Relaxed structures: Bi4NO4Br

A uniaxial stress strained Bi4NO4Br along [010]. Positive strain is tensile. Indices refer to the conventional cell of the ordered crystal (C2/m). The atoms and the rest of the lattice relaxed, so that the only stress is the imposed one.

Bi4NO4Br (C2/m), -1.5% uniaxial strain along [010], relaxed in PBEsol (VASP):
{"group": "C2/m", "cell": {"a": 11.875, "b": 3.542, "c": 8.584, "beta": 99.9}, "sites": [["Bi", "4i", 0.116, 0.5, 0.4045], ["Bi", "4i", 0.1635, 0.5, 0.8415], ["Br", "2a", 0, 0, 0], ["N", "2c", 0, 0, 0.5], ["O", "4i", 0.2286, 0.5, 0.1097], ["O", "4i", 0.2437, 0.5, 0.6201]]}

Bi4NO4Br (C2/m), -3% uniaxial strain along [010], relaxed in PBEsol (VASP):
{"group": "C2/m", "cell": {"a": 11.916, "b": 3.488, "c": 8.635, "beta": 99.88}, "sites": [["Bi", "4i", 0.1157, 0.5, 0.4047], ["Bi", "4i", 0.1636, 0.5, 0.8409], ["Br", "2a", 0, 0, 0], ["N", "2c", 0, 0, 0.5], ["O", "4i", 0.227, 0.5, 0.1093], ["O", "4i", 0.2422, 0.5, 0.6197]]}

Bi4NO4Br (C2/m), -4.5% uniaxial strain along [010], relaxed in PBEsol (VASP):
{"group": "C2/m", "cell": {"a": 11.961, "b": 3.434, "c": 8.683, "beta": 99.83}, "sites": [["Bi", "4i", 0.1155, 0.5, 0.4048], ["Bi", "4i", 0.1637, 0.5, 0.8403], ["Br", "2a", 0, 0, 0], ["N", "2c", 0, 0, 0.5], ["O", "4i", 0.2254, 0.5, 0.109], ["O", "4i", 0.2407, 0.5, 0.6192]]}

Bi4NO4Br (C2/m), -4.5% uniaxial strain along [010], other dimensions held, relaxed in PBEsol (VASP):
{"group": "C2/m", "cell": {"a": 11.836, "b": 3.434, "c": 8.529, "beta": 99.92}, "sites": [["Bi", "4i", 0.1148, 0.5, 0.3998], ["Bi", "4i", 0.1622, 0.5, 0.8385], ["Br", "2a", 0, 0, 0], ["N", "2c", 0, 0, 0.5], ["O", "4i", 0.2255, 0.5, 0.1107], ["O", "4i", 0.2419, 0.5, 0.6184]]}
